Relaxed structures from a DFT study of Ga on Si's site in Si2ON2 (Cmc21)

They can include metastable forms and reference structures, such as a clean host or a free molecule. Learned potentials proposed many of the starting structures, and made any amorphous part.

A periodic cell (GaN32O16Si31, charge -1), relaxed in r2SCAN:
80
Lattice="8.8846 -5.5009 0 -8.8846 -5.5009 0 0 -5.5009 -9.712" pbc="T T T"
Si -2.93 -12.912 -9.71
Si -1.575 -10.176 -9.703
Si 7.268 -10.122 -9.68
Si -2.846 -7.4 -9.709
O -4.491 -12.524 -9.511
O 4.485 -12.482 -9.525
O 0.005 -9.868 -9.458
O -0.157 -15.097 -9.337
N -1.967 -11.688 -8.952
N 1.949 -11.708 -8.968
N 2.547 -8.983 -8.972
N 6.214 -8.943 -8.963
N 2.681 -14.397 -8.934
N 6.976 -11.676 -8.948
N -2.502 -8.924 -8.947
N 1.844 -6.312 -8.942
Si 1.581 -11.86 -7.296
Si -1.564 -11.839 -7.287
Si -5.959 -9.084 -7.288
Si -2.848 -9.075 -7.265
Si 2.852 -9.093 -7.283
Si 5.966 -9.072 -7.273
Si -1.561 -6.306 -7.273
Si 1.563 -6.342 -7.293
O 0.004 -12.188 -7.055
O -4.398 -9.417 -6.935
O 4.412 -9.405 -6.947
O -0.008 -6.617 -6.937
N -2.503 -13.065 -6.526
N 2.519 -13.081 -6.529
N -6.907 -10.33 -6.545
N -1.901 -10.317 -6.531
N 1.922 -10.338 -6.546
N 6.912 -10.304 -6.525
N -2.488 -7.558 -6.523
N 2.483 -7.585 -6.531
Si -1.548 -10.169 -4.852
Si 1.59 -10.19 -4.862
Si -6.012 -7.446 -4.865
Si -2.865 -7.421 -4.851
Si 2.88 -7.435 -4.874
Si 6.023 -7.413 -4.851
Si -1.571 -4.667 -4.86
Si 1.586 -4.692 -4.879
O 0.021 -9.842 -4.6
O -4.439 -7.115 -4.597
O 4.451 -7.084 -4.618
O 0.009 -4.363 -4.636
N -1.941 -11.672 -4.095
N 1.926 -11.724 -4.144
N -6.383 -8.955 -4.111
N -2.475 -8.928 -4.097
N 2.543 -8.948 -4.14
N 6.409 -8.92 -4.094
N -1.953 -6.171 -4.093
N 1.95 -6.2 -4.111
Si 2.874 -9.097 -2.455
Si -7.312 -6.334 -2.46
Si -2.867 -9.082 -2.426
Si -1.573 -6.333 -2.42
Si 1.583 -6.349 -2.434
Si 7.322 -6.322 -2.417
Si -2.857 -3.573 -2.422
Si 2.863 -3.59 -2.435
O 0 -12.178 -2.204
O -4.443 -9.406 -2.204
O 4.458 -9.394 -2.195
O 0.002 -6.662 -2.199
N 1.917 -10.32 -1.823
N -1.958 -10.322 -1.659
N -6.406 -7.59 -1.689
N -2.506 -7.569 -1.666
N 2.515 -7.581 -1.684
N 6.415 -7.575 -1.666
N -1.94 -4.821 -1.665
N 1.944 -4.837 -1.68
Si 2.924 -7.425 -0.005
Si 1.585 -4.699 -0.001
Ga -7.359 -4.633 -0.014
Si 2.824 -1.934 -0.003

A periodic cell (GaN32O16Si31, charge +1), relaxed in r2SCAN:
80
Lattice="8.8846 -5.5009 0 -8.8846 -5.5009 0 0 -5.5009 -9.712" pbc="T T T"
Si -2.924 -12.906 -9.71
Si -1.583 -10.175 -9.699
Si 7.25 -10.124 -9.683
Si -2.836 -7.404 -9.707
O 4.49 -12.496 -9.553
O -4.495 -12.545 -9.535
O -0.001 -9.889 -9.456
O -0.162 -15.105 -9.385
N 1.967 -11.7 -8.962
N 2.519 -8.978 -8.966
N 6.234 -8.931 -8.952
N 2.654 -14.383 -8.924
N -1.99 -11.679 -8.944
N 6.961 -11.668 -8.944
N -2.495 -8.921 -8.944
N 1.878 -6.295 -8.927
Si 1.574 -11.863 -7.294
Si -1.571 -11.833 -7.283
Si -5.954 -9.083 -7.278
Si -2.841 -9.071 -7.263
Si 2.847 -9.096 -7.28
Si 5.968 -9.064 -7.264
Si -1.574 -6.301 -7.272
Si 1.557 -6.339 -7.277
O -0.001 -12.181 -7.076
O 4.409 -9.383 -6.959
O -0.013 -6.595 -6.958
O -4.396 -9.398 -6.938
N -2.497 -13.061 -6.519
N 2.504 -13.083 -6.524
N -6.895 -10.331 -6.54
N -1.906 -10.313 -6.526
N 1.927 -10.34 -6.541
N 6.899 -10.303 -6.521
N -2.478 -7.556 -6.519
N 2.465 -7.588 -6.525
Si 1.579 -10.19 -4.862
Si -6.007 -7.442 -4.865
Si -2.865 -7.416 -4.851
Si 2.879 -7.431 -4.869
Si -1.573 -4.666 -4.859
Si 1.582 -4.686 -4.877
Si -1.557 -10.165 -4.85
Si 6.024 -7.412 -4.848
O 0.015 -9.864 -4.586
O -4.44 -7.125 -4.599
O 4.447 -7.113 -4.615
O 0.008 -4.381 -4.644
N -1.961 -11.664 -4.09
N 1.937 -11.718 -4.139
N -6.4 -8.947 -4.107
N -2.471 -8.92 -4.093
N 2.517 -8.944 -4.131
N 6.428 -8.912 -4.091
N -1.965 -6.165 -4.09
N 1.962 -6.192 -4.105
Si 2.902 -9.08 -2.46
Si -7.313 -6.332 -2.465
Si -2.879 -9.067 -2.429
Si -1.574 -6.329 -2.423
Si 1.573 -6.347 -2.435
Si 7.305 -6.304 -2.418
Si -2.832 -3.569 -2.423
Si 2.851 -3.592 -2.438
O -0.004 -12.084 -2.193
O -4.456 -9.359 -2.201
O 4.475 -9.352 -2.198
O -0.001 -6.655 -2.206
N 1.991 -10.335 -1.8
N -2.006 -10.322 -1.651
N -6.45 -7.596 -1.676
N -2.493 -7.567 -1.66
N 2.498 -7.583 -1.68
N 6.452 -7.579 -1.657
N -1.944 -4.823 -1.66
N 1.948 -4.838 -1.677
Si 2.93 -7.414 -0.005
Si 1.572 -4.699 -0.002
Ga -7.362 -4.625 -0.01
Si 2.827 -1.944 0

A periodic cell (GaN32O16Si31, charge +1, atomic moments summing to 1.4 μB), relaxed in r2SCAN:
80
Lattice="8.8846 -5.5009 0 -8.8846 -5.5009 0 0 -5.5009 -9.712" pbc="T T T"
Si -1.582 -10.177 -9.702
Si 7.248 -10.128 -9.689
O -4.491 -12.55 -9.513
O 4.488 -12.506 -9.538
O -0.001 -9.882 -9.453
O -0.168 -15.101 -9.359
N 1.959 -11.711 -8.965
N 6.963 -11.672 -8.951
N 2.51 -8.983 -8.965
N 6.234 -8.931 -8.955
N 2.655 -14.391 -8.925
N -1.979 -11.683 -8.947
N -2.497 -8.924 -8.947
N 1.898 -6.299 -8.928
Si 1.57 -11.868 -7.29
Si -1.57 -11.836 -7.282
Si -5.948 -9.086 -7.27
Si -2.836 -9.074 -7.266
Si 2.849 -9.105 -7.276
Si 5.972 -9.067 -7.263
Si -1.575 -6.304 -7.277
Si 1.562 -6.349 -7.261
O -0.001 -12.191 -7.069
O -4.392 -9.414 -6.953
O 4.411 -9.403 -6.975
O -0.009 -6.616 -6.985
N -2.505 -13.062 -6.523
N 2.51 -13.085 -6.529
N -6.898 -10.333 -6.546
N -1.899 -10.314 -6.528
N 1.922 -10.345 -6.544
N 6.91 -10.304 -6.526
N -2.482 -7.557 -6.523
N 2.478 -7.594 -6.526
Si 1.575 -10.195 -4.865
Si -6.002 -7.445 -4.867
Si -2.863 -7.415 -4.852
Si 2.885 -7.434 -4.867
Si -1.569 -4.666 -4.861
Si 1.584 -4.687 -4.874
Si -1.555 -10.163 -4.849
Si 6.028 -7.412 -4.848
O 0.017 -9.848 -4.585
O -4.439 -7.11 -4.601
O 4.451 -7.104 -4.611
O 0.012 -4.367 -4.648
N -1.947 -11.667 -4.093
N 1.927 -11.726 -4.146
N -6.384 -8.953 -4.111
N 2.53 -8.953 -4.134
N -2.479 -8.922 -4.097
N 6.419 -8.917 -4.094
N -1.953 -6.168 -4.096
N 1.955 -6.199 -4.111
Si 2.91 -9.082 -2.466
Si -7.32 -6.351 -2.478
Si -2.875 -9.068 -2.431
Si 1.57 -6.351 -2.441
Si -1.572 -6.331 -2.427
Si 7.305 -6.309 -2.42
Si -2.833 -3.574 -2.425
Si 2.862 -3.603 -2.443
O -0.003 -12.105 -2.177
O -4.45 -9.379 -2.188
O 4.474 -9.376 -2.185
O 0 -6.667 -2.199
N 1.986 -10.344 -1.803
N -1.983 -10.317 -1.658
N -6.436 -7.598 -1.681
N -2.503 -7.563 -1.665
N 2.498 -7.591 -1.683
N 6.435 -7.578 -1.665
N -1.936 -4.823 -1.664
N 1.946 -4.842 -1.679
Si -2.914 -7.403 -0.002
Si 2.932 -7.415 -0.013
Si 1.563 -4.708 -0.009
Ga -7.38 -4.621 -0.011
Si 2.845 -1.964 -0.01
Si -2.836 -1.908 0

A periodic cell (GaN32O16Si31, atomic moments summing to 0.7 μB), relaxed in r2SCAN:
80
Lattice="8.8846 -5.5009 0 -8.8846 -5.5009 0 0 -5.5009 -9.712" pbc="T T T"
Si -1.578 -10.176 -9.701
Si 7.255 -10.126 -9.683
Si -2.841 -7.404 -9.708
O -4.49 -12.533 -9.521
O 4.486 -12.49 -9.536
O 0.004 -9.873 -9.458
O -0.161 -15.11 -9.347
N 1.953 -11.709 -8.968
N 2.537 -8.987 -8.971
N 6.223 -8.938 -8.958
N 2.665 -14.392 -8.93
N -1.972 -11.685 -8.95
N 6.968 -11.674 -8.948
N -2.501 -8.925 -8.948
N 1.872 -6.305 -8.934
Si 1.576 -11.866 -7.296
Si -1.566 -11.837 -7.285
Si -5.953 -9.089 -7.28
Si -2.843 -9.075 -7.265
Si 2.853 -9.1 -7.283
Si 5.97 -9.068 -7.268
Si -1.572 -6.306 -7.274
Si 1.556 -6.345 -7.28
O 0.002 -12.189 -7.061
O 4.413 -9.396 -6.953
O -0.013 -6.614 -6.955
O -4.395 -9.418 -6.941
N -2.501 -13.062 -6.524
N 2.515 -13.085 -6.53
N -6.902 -10.335 -6.544
N -1.898 -10.315 -6.53
N 1.925 -10.342 -6.546
N 6.909 -10.304 -6.526
N -2.488 -7.558 -6.523
N 2.474 -7.591 -6.53
Si -1.553 -10.167 -4.851
Si 1.582 -10.194 -4.866
Si -6.005 -7.447 -4.869
Si -2.862 -7.418 -4.852
Si 2.88 -7.433 -4.872
Si 6.025 -7.414 -4.851
Si -1.572 -4.667 -4.862
Si 1.581 -4.689 -4.879
O 0.019 -9.854 -4.59
O -4.438 -7.117 -4.596
O 4.448 -7.099 -4.617
O 0.008 -4.367 -4.641
N -1.95 -11.668 -4.093
N 1.932 -11.724 -4.144
N -6.387 -8.954 -4.111
N -2.473 -8.923 -4.096
N 2.529 -8.95 -4.136
N 6.415 -8.918 -4.094
N -1.954 -6.169 -4.093
N 1.952 -6.199 -4.11
Si 2.896 -9.086 -2.461
Si -7.316 -6.342 -2.47
Si -2.869 -9.074 -2.428
Si 1.576 -6.35 -2.437
Si -1.573 -6.331 -2.423
Si 7.309 -6.314 -2.419
Si -2.841 -3.573 -2.424
Si 2.862 -3.598 -2.44
O -0.002 -12.135 -2.196
O -4.446 -9.388 -2.2
O 4.468 -9.384 -2.193
O 0.001 -6.664 -2.198
N 1.959 -10.332 -1.81
N -1.972 -10.32 -1.657
N -6.426 -7.594 -1.682
N -2.502 -7.566 -1.665
N 2.508 -7.585 -1.684
N 6.427 -7.577 -1.663
N -1.937 -4.822 -1.664
N 1.946 -4.839 -1.68
Si -2.921 -7.408 0.001
Si 2.929 -7.418 -0.007
Si 1.576 -4.702 -0.003
Ga -7.366 -4.628 -0.008
Si 2.835 -1.949 -0.001

A periodic cell (GaN32O16Si31, charge -3), relaxed in r2SCAN:
80
Lattice="8.8846 -5.5009 0 -8.8846 -5.5009 0 0 -5.5009 -9.712" pbc="T T T"
Si -1.554 -10.202 -9.706
Si -2.83 -7.433 -9.708
Si 7.525 -10.118 -9.558
O 4.465 -12.654 -9.499
O -4.498 -12.461 -9.537
O 0.031 -9.884 -9.488
N -2.623 -14.439 -9.101
N 2.418 -14.39 -8.983
N -1.94 -11.717 -8.969
N 6.974 -11.729 -8.989
N 2.023 -11.649 -9.013
N -2.473 -8.967 -8.974
N 2.542 -8.91 -9.027
N 1.787 -6.239 -8.984
O 7.942 -9.905 -7.811
Si 6.248 -9.178 -7.357
Si -6.021 -9.087 -7.373
Si 2.979 -9.017 -7.356
Si -1.515 -11.855 -7.304
Si 1.673 -11.796 -7.341
Si -2.838 -9.072 -7.294
Si 1.532 -6.324 -7.326
Si -1.515 -6.138 -7.296
O 4.547 -9.164 -7.156
O 0.087 -12.04 -7.115
O -4.431 -9.393 -7.114
O 0 -6.649 -6.875
N 2.54 -13.069 -6.578
N -6.902 -10.324 -6.56
N 2.086 -10.299 -6.587
N 2.495 -7.55 -6.572
N -2.275 -13.164 -6.513
N -1.965 -10.369 -6.539
N -2.405 -7.605 -6.55
N 6.439 -10.549 -6.259
Si -1.537 -10.19 -4.878
Si 1.653 -10.16 -4.924
Si 6.092 -7.458 -4.888
Si -5.985 -7.443 -4.915
Si -2.812 -7.441 -4.899
Si 2.915 -7.404 -4.925
Si 1.543 -4.678 -4.919
Si -1.67 -4.742 -4.813
O 0.059 -9.864 -4.731
O 4.505 -7.081 -4.729
O -0.055 -4.404 -4.731
O -4.408 -7.18 -4.629
N 1.979 -11.693 -4.195
N 2.57 -8.912 -4.165
N -1.915 -11.692 -4.107
N -2.435 -8.952 -4.104
N -6.432 -8.929 -4.141
N 1.971 -6.175 -4.135
N 6.417 -8.928 -4.045
N -1.917 -6.244 -4.032
Si 2.869 -9.091 -2.466
Si -7.303 -6.3 -2.512
Si 1.607 -6.321 -2.459
Si 2.881 -3.55 -2.474
Si -2.82 -9.113 -2.417
Si -1.555 -6.36 -2.392
Si 7.33 -6.31 -2.415
Si -2.857 -3.576 -2.399
O 0.02 -12.211 -2.269
O -4.43 -9.398 -2.272
O 4.451 -9.405 -2.179
O 0.036 -6.649 -2.159
N 1.882 -10.291 -1.86
N -1.905 -10.328 -1.656
N -2.51 -7.571 -1.684
N 2.541 -7.553 -1.724
N 6.414 -7.577 -1.671
N -6.38 -7.543 -1.735
N -1.929 -4.835 -1.663
N 1.956 -4.797 -1.72
Ga 1.07 -10.069 -0.102
Si 2.885 -7.459 -0.031
Si -2.947 -7.426 -0.024
Si 1.62 -4.651 -0.037
Si 2.803 -1.84 -0.037

A periodic cell (GaN32O16Si31, charge -2, atomic moments summing to 0.6 μB), relaxed in r2SCAN:
80
Lattice="8.8846 -5.5009 0 -8.8846 -5.5009 0 0 -5.5009 -9.712" pbc="T T T"
Si 7.511 -10.108 -9.617
O -4.48 -12.543 -9.514
O 4.465 -12.541 -9.529
O 0.012 -9.868 -9.486
N -2.593 -14.441 -8.999
N 2.575 -14.422 -8.982
N -1.962 -11.681 -8.97
N 1.949 -11.706 -8.995
N 6.974 -11.68 -8.961
N 2.544 -8.974 -9.002
N -2.489 -8.919 -8.969
N 1.835 -6.297 -8.968
O -0.195 -15.231 -8.503
Si 1.591 -11.854 -7.321
Si -1.563 -11.829 -7.304
Si -5.997 -9.1 -7.346
Si -2.856 -9.064 -7.293
Si 2.867 -9.079 -7.318
Si 6.007 -9.074 -7.314
Si -1.547 -6.294 -7.294
Si 1.548 -6.338 -7.323
O 0.01 -12.137 -7.065
O -4.417 -9.399 -7.022
O 4.434 -9.365 -7.019
O -0.007 -6.647 -6.914
N 2.504 -13.095 -6.559
N 1.961 -10.339 -6.57
N 2.479 -7.586 -6.554
N -2.474 -13.069 -6.539
N -6.881 -10.352 -6.549
N -1.928 -10.314 -6.542
N 6.854 -10.334 -6.504
N -2.48 -7.562 -6.536
Si -1.549 -10.164 -4.867
Si 1.605 -10.194 -4.888
Si -6.013 -7.457 -4.897
Si -2.857 -7.424 -4.868
Si 2.882 -7.439 -4.9
Si 6.035 -7.41 -4.868
Si -1.582 -4.67 -4.871
Si 1.587 -4.7 -4.902
O 4.456 -7.086 -4.653
O 0.006 -4.376 -4.663
O 0.03 -9.85 -4.649
O -4.439 -7.133 -4.629
N 1.939 -11.727 -4.172
N 2.55 -8.951 -4.158
N -1.945 -11.662 -4.105
N -6.386 -8.96 -4.129
N -2.459 -8.922 -4.099
N 6.42 -8.909 -4.099
N -1.961 -6.17 -4.097
N 1.952 -6.205 -4.128
Si 2.87 -9.108 -2.461
Si -7.303 -6.328 -2.48
Si 1.587 -6.348 -2.455
Si 2.875 -3.584 -2.454
Si -2.842 -9.093 -2.415
Si -1.577 -6.325 -2.431
Si 7.333 -6.298 -2.418
Si -2.851 -3.554 -2.431
O 0.009 -12.207 -2.264
O -4.432 -9.404 -2.228
O 4.464 -9.376 -2.212
O 0.002 -6.646 -2.212
N 1.929 -10.33 -1.833
N -1.922 -10.31 -1.65
N -6.393 -7.586 -1.71
N -2.505 -7.558 -1.682
N 2.51 -7.58 -1.71
N 6.417 -7.557 -1.677
N -1.937 -4.81 -1.679
N 1.953 -4.834 -1.704
Ga 1.237 -10.109 -0.023
Si 2.898 -7.458 -0.025
Si -2.916 -7.427 -0.011
Si -1.572 -4.668 -0.005
Si 1.593 -4.694 -0.026
Si -2.845 -1.882 -0.006
Si 2.822 -1.908 -0.019

A periodic cell (GaN64O32Si63, charge -1), relaxed in r2SCAN:
160
Lattice="-8.8846 0 9.712 8.8846 0 9.712 -8.8846 11.0019 0" pbc="T T T"
N -6.342 7.517 0.745
Si -2.922 1.928 2.434
Si -1.574 4.667 2.421
Si -6.011 7.417 2.428
Si -7.32 10.16 2.426
O -4.439 7.095 2.699
O -8.9 9.877 2.747
N -1.979 0.693 3.181
N 1.967 0.677 3.174
N -2.513 3.439 3.178
N -6.945 6.179 3.18
N -6.399 8.913 3.198
Si -1.58 0.836 4.846
Si 1.573 0.823 4.836
Si -6.013 3.582 4.84
Si -2.874 3.587 4.853
Si -7.314 6.324 4.855
Si -1.572 6.335 4.851
Si -11.76 9.086 4.853
Si -6.022 9.07 4.859
O -0.003 1.147 5.082
O -4.444 3.928 5.09
O -8.886 6.655 5.102
O -4.449 9.399 5.11
N -6.361 2.068 5.568
N -2.494 2.081 5.608
N 2.488 2.064 5.611
N -6.948 4.813 5.606
N -1.943 4.826 5.606
N -6.389 7.561 5.617
N -2.499 7.573 5.611
N -10.841 10.33 5.612
N -6.947 10.316 5.609
Si -6.022 1.916 7.255
Si -2.871 1.931 7.28
Si 2.857 1.919 7.28
Si -7.311 4.659 7.285
Si -1.573 4.68 7.279
Si 1.568 4.674 7.278
Si -11.758 7.426 7.285
Si -6.021 7.417 7.288
Si -2.874 7.428 7.286
Si -10.467 10.181 7.285
Si -7.32 10.173 7.28
Si -1.575 10.179 7.294
O -4.439 1.614 7.511
O 4.429 1.6 7.523
O -8.889 4.343 7.525
O -0.004 4.354 7.525
O -4.446 7.094 7.531
O -8.894 9.851 7.525
N -6.977 0.688 7.882
N -1.95 0.688 8.041
N 1.93 0.681 8.038
N -6.371 3.433 8.033
N -2.482 3.434 8.039
N 2.479 3.426 8.035
N -10.832 6.184 8.041
N -6.953 6.179 8.035
N -1.943 6.188 8.039
N 1.942 6.177 8.033
N -11.389 8.936 8.038
N -6.392 8.933 8.033
N -2.512 8.937 8.042
Si -1.591 0.835 9.717
Si 1.56 0.826 9.711
Ga -7.354 0.866 9.702
Si 7.255 0.871 9.739
Si -5.971 3.594 9.714
Si -2.858 3.602 9.709
Si 2.842 3.582 9.708
Si 5.962 3.588 9.714
Si -10.468 6.328 9.715
Si -7.32 6.324 9.709
Si -1.563 6.34 9.712
Si 1.573 6.323 9.707
Si -14.925 9.059 9.715
Si -11.774 9.084 9.71
Si -6.023 9.079 9.707
Si -2.874 9.087 9.717
O -4.406 4.026 9.91
O 4.399 3.977 9.937
O 0.006 6.687 9.949
O -13.343 9.402 9.942
O -0.013 1.155 9.961
O -8.895 6.65 9.962
O -4.452 9.403 9.959
O -9.049 1.365 10.089
N -6.231 2.132 10.505
N -2.522 2.08 10.473
N 2.499 2.064 10.462
N 6.211 2.058 10.457
N -10.846 4.814 10.464
N -6.935 4.827 10.461
N -1.907 4.824 10.468
N 1.89 4.801 10.457
N -11.391 7.575 10.469
N -6.393 7.569 10.458
N -2.499 7.573 10.466
N -15.881 10.196 10.495
N -10.848 10.326 10.47
N -6.954 10.317 10.46
N -1.955 10.326 10.471
Si -5.98 1.933 12.148
Si 2.843 1.921 12.144
Si -7.308 4.658 12.13
Si -1.571 4.683 12.147
Si 1.558 4.675 12.137
Si -11.757 7.426 12.144
Si -6.018 7.415 12.129
Si -2.873 7.432 12.139
Si -10.462 10.177 12.141
Si -7.323 10.168 12.135
Si -1.575 10.19 12.142
Si -2.866 1.93 12.158
O -8.887 4.348 12.378
O -0.007 4.349 12.413
O -4.444 7.091 12.376
O -8.893 9.823 12.371
O -4.416 1.602 12.487
O 4.402 1.596 12.45
N -1.92 0.691 12.895
N 1.906 0.682 12.882
N -6.384 3.439 12.915
N -2.497 3.446 12.902
N 2.49 3.441 12.88
N -10.823 6.184 12.889
N -6.947 6.178 12.885
N -1.945 6.193 12.898
N -11.393 8.94 12.897
N -6.381 8.929 12.873
N -2.508 8.941 12.893
Si -6.02 9.067 14.548
Si -1.569 0.832 14.575
Si 1.569 0.821 14.568
Si -6.019 3.576 14.577
Si -2.874 3.583 14.575
Si -7.313 6.325 14.558
Si -1.574 6.334 14.572
Si -11.76 9.086 14.572
O -0.001 1.162 14.824
O -4.446 3.904 14.832
O -8.884 6.658 14.811
O -4.45 9.401 14.806
N -2.499 2.073 15.327
N -6.948 4.819 15.321
N -1.949 4.825 15.328
N -6.378 7.557 15.31
N -2.498 7.577 15.324
N -10.838 10.327 15.328
N -6.972 10.286 15.274
Si -2.879 1.922 17
Si -1.577 4.669 17.002
Si -6.018 7.423 16.989
Si -7.321 10.171 16.965
O -4.444 7.093 17.232
O -8.896 9.818 17.221
N -6.395 8.924 17.738
N -1.968 0.678 17.761
N -2.518 3.437 17.756

A periodic cell (GaN64O32Si63, charge -3), relaxed in r2SCAN:
160
Lattice="-8.8846 0 9.712 8.8846 0 9.712 -8.8846 11.0019 0" pbc="T T T"
N -6.374 7.558 0.741
O -0.952 1.108 1.912
Si -2.651 1.817 2.369
Si -1.562 4.648 2.421
Si -6.034 7.446 2.421
Si -7.37 10.182 2.427
Si -10.411 10.389 2.44
O -4.462 7.11 2.7
O -8.902 9.851 2.862
N 1.948 0.677 3.2
N -2.351 3.355 3.203
N -6.963 6.195 3.171
N -6.396 8.943 3.187
N -2.464 0.463 3.489
Si 1.499 0.827 4.836
Si -2.831 3.535 4.837
Si -5.983 3.592 4.825
Si -7.315 6.336 4.849
Si -11.729 9.102 4.822
Si -6.035 9.099 4.85
Si -1.696 0.767 4.933
Si -1.585 6.312 4.86
O -0.088 1.118 5.038
O -4.405 3.927 5.023
O -8.889 6.641 5.109
O -4.452 9.407 5.107
N -6.34 2.09 5.579
N 2.426 2.073 5.614
N -6.914 4.832 5.6
N -1.944 4.807 5.622
N -6.395 7.582 5.607
N -2.506 7.561 5.614
N -6.976 10.327 5.623
N -2.499 2.083 5.701
N -10.827 10.266 5.726
Si -6.05 1.914 7.283
Si -2.896 1.927 7.341
Si 2.86 1.931 7.273
Si -7.308 4.682 7.273
Si -1.588 4.666 7.294
Si 1.56 4.689 7.276
Si -11.769 7.433 7.285
Si -6.02 7.436 7.277
Si -2.872 7.431 7.292
Si -7.325 10.186 7.297
Si -1.568 10.204 7.316
Si -10.467 10.153 7.364
O 4.433 1.609 7.492
O -8.891 4.375 7.499
O -0.01 4.353 7.533
O -4.451 7.094 7.519
O -4.466 1.616 7.578
O -8.885 9.852 7.623
N -7.023 0.705 7.888
N 1.927 0.699 8.041
N 2.481 3.444 8.022
N -6.389 3.452 8.027
N -10.842 6.193 8.044
N -6.963 6.207 8.026
N -1.957 6.177 8.043
N 1.927 6.198 8.031
N -6.376 8.95 8.032
N -2.51 8.934 8.032
N -1.964 0.677 8.092
N -2.501 3.437 8.079
N -11.403 8.916 8.096
Ga -7.822 0.924 9.645
Si 1.573 0.849 9.717
Si -6.049 3.556 9.72
Si -2.891 3.583 9.741
Si 2.855 3.609 9.695
Si 5.96 3.585 9.684
Si -10.48 6.328 9.722
Si -1.591 6.331 9.72
Si 1.56 6.344 9.709
Si -7.324 6.35 9.703
Si -14.983 9.134 9.73
Si -6 9.097 9.707
Si -2.843 9.098 9.72
Si -1.586 0.826 9.753
Si -11.811 9.078 9.753
Si 7.53 0.898 9.88
O 4.402 4.034 9.905
O -0.016 6.661 9.948
O -0.007 1.143 9.988
O -4.462 3.899 9.963
O -8.903 6.674 9.951
O -13.377 9.423 9.982
O -4.434 9.402 9.952
N 6.257 2.076 10.329
N 2.495 2.098 10.445
N -1.908 10.287 10.448
N -6.49 2.125 10.486
N -2.505 2.073 10.497
N -10.847 4.817 10.464
N -1.952 4.817 10.483
N 1.893 4.822 10.453
N -6.924 4.862 10.453
N -11.413 7.564 10.491
N -6.394 7.59 10.455
N -2.522 7.555 10.454
N -15.969 10.261 10.486
N -10.851 10.313 10.498
N -6.932 10.336 10.458
Si -6.075 1.923 12.101
Si 2.955 1.961 12.11
Si -7.283 4.692 12.124
Si 1.552 4.679 12.133
Si -5.989 7.436 12.123
Si -2.836 7.468 12.144
Si -7.283 10.205 12.138
Si -2.909 1.92 12.162
Si -1.593 4.673 12.159
Si -11.771 7.409 12.163
Si -10.458 10.176 12.165
O 4.521 1.787 12.268
O -4.481 1.613 12.369
O -0.019 4.342 12.395
O -8.858 4.428 12.351
O -4.422 7.109 12.364
O -8.868 9.897 12.388
N -1.971 0.681 12.913
N 2.012 0.709 12.872
N -6.395 3.446 12.903
N -2.522 3.431 12.913
N 2.488 3.455 12.876
N -10.859 6.155 12.905
N -6.913 6.202 12.89
N -1.951 6.181 12.898
N -11.37 8.92 12.915
N -6.369 8.941 12.872
N -2.431 8.93 12.889
Si 1.612 0.845 14.549
Si -5.999 9.083 14.548
Si -1.563 0.833 14.586
Si -6.042 3.569 14.568
Si -2.884 3.569 14.593
Si -7.31 6.34 14.555
Si -1.586 6.342 14.568
Si -11.755 9.085 14.589
O 0.023 1.161 14.753
O -4.464 3.873 14.838
O -8.892 6.654 14.783
O -4.432 9.38 14.811
N -2.486 2.07 15.341
N -6.953 4.832 15.318
N -1.959 4.83 15.317
N -6.394 7.578 15.317
N -2.503 7.575 15.331
N -10.827 10.323 15.33
N -6.948 10.308 15.264
Si -2.843 1.897 17.041
Si -1.589 4.684 16.99
Si -6.029 7.453 16.998
Si -7.327 10.196 16.955
O -4.458 7.101 17.234
O -8.889 9.778 17.179
N -2.533 3.466 17.718
N -6.393 8.957 17.741
N -1.905 0.69 17.774
